Relaxed structures: MnPdGe

Films of MnPdGe with (10-10) faces were cut to different thicknesses. Each has the bulk's composition, and bare surfaces. The in-plane lattice was held at the bulk's, and all atoms relaxed.

MnPdGe (P-62m), spin-polarized, relaxed in PBEsol (VASP):
{"group": "P-62m", "cell": {"a": 6.996, "c": 3.027}, "sites": [["Ge", "1b", 0, 0, 0.5], ["Ge", "2c", "1/3", "2/3", 0], ["Mn", "3g", 0, 0.6225, 0.5], ["Pd", "3f", 0, 0.2921, 0]]}

The (10-10) surface of MnPdGe (P-62m), 4.1 Å film, spin-polarized, relaxed in PBEsol (VASP):
6
Lattice="6.9971 0 0 0 3.0254 0 0 0 15.518" pbc="T T F"
Pd 0.953 0 6.632
Ge 3.535 0 6.583
Mn 5.722 1.513 7.07
Mn 2.223 1.513 8.448
Ge 0.037 0 8.935
Pd 4.451 0 8.886

The (10-10) surface of MnPdGe (P-62m), 10.2 Å film, spin-polarized, relaxed in PBEsol (VASP):
15
Lattice="6.9971 0 0 0 3.0254 0 0 0 21.6274" pbc="T T F"
Pd 1.018 0 6.642
Ge 3.553 0 6.646
Mn 5.676 1.513 7.072
Mn 2.211 1.513 8.487
Ge 6.962 0 8.827
Pd 4.48 0 9.033
Pd 1.468 0 10.814
Ge 3.506 1.513 10.814
Mn 6.132 1.513 10.814
Pd 4.48 0 12.595
Ge 6.962 0 12.8
Mn 2.211 1.513 13.141
Mn 5.676 1.513 14.556
Pd 1.018 0 14.986
Ge 3.553 0 14.982

The (10-10) surface of MnPdGe (P-62m), 16.3 Å film, spin-polarized, relaxed in PBEsol (VASP):
24
Lattice="6.9971 0 0 0 3.0254 0 0 0 27.7367" pbc="T T F"
Pd 1.013 0 6.657
Ge 3.549 0 6.677
Mn 5.661 1.513 7.106
Mn 2.209 1.513 8.499
Ge 6.942 0 8.835
Pd 4.461 0 9.074
Pd 1.464 0 10.803
Mn 6.14 1.513 10.826
Ge 3.505 1.513 10.859
Pd 4.542 0 12.623
Ge 0.021 0 12.845
Mn 2.188 1.513 13.115
Mn 5.687 1.513 14.622
Ge 3.52 0 14.892
Pd 1.044 0 15.114
Pd 4.963 0 16.934
Ge 0.007 1.513 16.878
Mn 2.641 1.513 16.911
Pd 0.963 0 18.663
Ge 3.444 0 18.901
Mn 5.708 1.513 19.238
Mn 2.163 1.513 20.63
Ge 0.051 0 21.06
Pd 4.511 0 21.079
